Relaxed structures: Ba4AgP

In Ba4AgP, a fraction x of the P atoms was replaced by As. Every composition used one cell of 12 atoms with 2 of these sites, and the atoms and the lattice relaxed.

Ba4AgP (P2/m), relaxed in PBEsol (GPAW):
{"group": "P2/m", "cell": {"a": 7.715, "b": 4.601, "c": 8.15, "beta": 90.44}, "sites": [["Ag", "1a", 0, 0, 0], ["Ba", "2m", 0.2262, 0, 0.3432], ["Ba", "2n", 0.2355, 0.5, 0.8119], ["P", "1f", 0, 0.5, 0.5]]}

Ba4AgP (P2/m), relaxed in LDA (SIESTA):
{"group": "P2/m", "cell": {"a": 7.434, "b": 4.503, "c": 7.771, "beta": 91.03}, "sites": [["Ag", "1a", 0, 0, 0], ["Ba", "2m", 0.2382, 0, 0.661], ["Ba", "2n", 0.2444, 0.5, 0.1858], ["P", "1f", 0, 0.5, 0.5]]}

Ba8Ag2AsP (C2/m), relaxed in PBEsol (GPAW):
{"group": "C2/m", "cell": {"a": 15.487, "b": 9.276, "c": 11.226, "beta": 133.45}, "sites": [["Ag", "4e", 0.25, 0.25, 0], ["As", "2c", 0, 0, 0.5], ["Ba", "4i", 0.0391, 0.5, 0.8121], ["Ba", "4i", 0.0394, 0, 0.8178], ["Ba", "8j", 0.1937, 0.2543, 0.6588], ["P", "2d", 0, 0.5, 0.5]]}

Ba4AgAs (P2/m), relaxed in r2SCAN (VASP):
{"group": "P2/m", "cell": {"a": 7.965, "b": 4.76, "c": 8.289, "beta": 90.07}, "sites": [["Ag", "1a", 0, 0, 0], ["As", "1f", 0, 0.5, 0.5], ["Ba", "2m", 0.2254, 0, 0.3399], ["Ba", "2n", 0.2366, 0.5, 0.8151]]}

Ba4AgAs (P2/m), relaxed in PBEsol (GPAW):
{"group": "P2/m", "cell": {"a": 7.774, "b": 4.674, "c": 8.149, "beta": 90.23}, "sites": [["Ag", "1a", 0, 0, 0], ["As", "1f", 0, 0.5, 0.5], ["Ba", "2m", 0.2314, 0, 0.6613], ["Ba", "2n", 0.2372, 0.5, 0.1824]]}
